Relaxed structures: Li2CuGe

Films of Li2CuGe with (110) faces were cut to different thicknesses. Each has the bulk's composition, and bare surfaces. The in-plane lattice was held at the bulk's, and all atoms relaxed.

Li2CuGe (F-43m), relaxed in PBE (Quantum ESPRESSO):
{"group": "F-43m", "cell": {"a": 5.963}, "sites": [["Cu", "4c", 0.25, 0.25, 0.25], ["Ge", "4a", 0, 0, 0], ["Li", "4b", 0, 0, 0.5], ["Li", "4d", 0.25, 0.25, 0.75]]}

The (110) surface of Li2CuGe (F-43m), 4.2 Å film, relaxed in PBE (Quantum ESPRESSO):
8
Lattice="5.9614 0 0 0 4.2153 0 0 0 15.1186" pbc="T T F"
Li 1.747 0 6.229
Li 5.709 2.108 6.288
Ge 3.144 2.108 6.744
Cu 4.304 0 6.884
Cu 1.323 2.108 8.234
Ge 0.163 0 8.375
Li 2.729 0 8.831
Li 4.728 2.108 8.89

The (110) surface of Li2CuGe (F-43m), 6.4 Å film, relaxed in PBE (Quantum ESPRESSO):
12
Lattice="5.9614 0 0 0 4.2153 0 0 0 17.2372" pbc="T T F"
Li 1.674 0 6.114
Ge 3.062 2.108 6.528
Li 5.893 2.108 6.517
Cu 4.307 0 6.764
Ge 0.105 0 8.619
Li 2.779 0 8.619
Cu 1.467 2.108 8.619
Li 4.525 2.108 8.619
Cu 4.307 0 10.473
Ge 3.062 2.108 10.71
Li 5.893 2.108 10.721
Li 1.674 0 11.123

The (110) surface of Li2CuGe (F-43m), 8.5 Å film, relaxed in PBE (Quantum ESPRESSO):
16
Lattice="5.9614 0 0 0 4.2153 0 0 0 19.3558" pbc="T T F"
Li 1.684 0 6.186
Ge 3.063 2.108 6.517
Li 5.854 2.108 6.472
Cu 4.303 0 6.752
Ge 0.074 0 8.46
Cu 1.515 2.108 8.539
Li 2.919 0 8.73
Li 4.433 2.108 8.672
Li 5.9 2.108 10.626
Li 1.452 0 10.683
Cu 4.496 0 10.817
Ge 3.054 2.108 10.896
Cu 1.323 2.108 12.604
Ge 0.082 0 12.839
Li 2.874 0 12.884
Li 4.665 2.108 13.17
